Relaxed structures: TaWMo2

One point defect at a time was put into TaWMo2: Ta vacancy; Mo-on-Ta antisite; Mo vacancy. The perfect cell has 32 atoms. Its lattice was held, and the atoms relaxed.

A neutral Ta vacancy in TaWMo2 (Fm-3m), 32-atom cell, relaxed in PBEsol (VASP):
{"group": "Fm-3m", "cell": {"a": 12.672}, "sites": [["Mo", "32f", 0.1228, 0.1228, 0.3772], ["Mo", "32f", 0.1254, 0.1254, 0.1254], ["Ta", "4a", 0, 0, 0], ["Ta", "24d", 0, 0.25, 0.25], ["W", "8c", 0.25, 0.25, 0.25], ["W", "24e", 0, 0, 0.2511]]}

A neutral Mo-on-Ta antisite in TaWMo2 (Fm-3m), 32-atom cell, relaxed in PBEsol (VASP):
{"group": "Fm-3m", "cell": {"a": 12.672}, "sites": [["Mo", "4b", 0, 0, 0.5], ["Mo", "32f", 0.1241, 0.1241, 0.3759], ["Mo", "32f", 0.1253, 0.1253, 0.1253], ["Ta", "4a", 0, 0, 0], ["Ta", "24d", 0, 0.25, 0.25], ["W", "8c", 0.25, 0.25, 0.25], ["W", "24e", 0, 0, 0.25]]}

A neutral Mo vacancy in TaWMo2 (Fm-3m), 32-atom cell, relaxed in PBEsol (VASP):
{"group": "F-43m", "cell": {"a": 12.672}, "sites": [["Mo", "4b", 0, 0, 0.5], ["Mo", "4c", 0.25, 0.25, 0.25], ["Mo", "4d", 0.25, 0.25, 0.75], ["Mo", "24f", 0, 0, 0.2495], ["Mo", "24g", 0.0006, 0.25, 0.75], ["Ta", "16e", 0.1208, 0.1208, 0.8792], ["Ta", "16e", 0.1247, 0.1247, 0.3753], ["W", "16e", 0.1253, 0.1253, 0.1253], ["W", "16e", 0.1264, 0.1264, 0.6264]]}
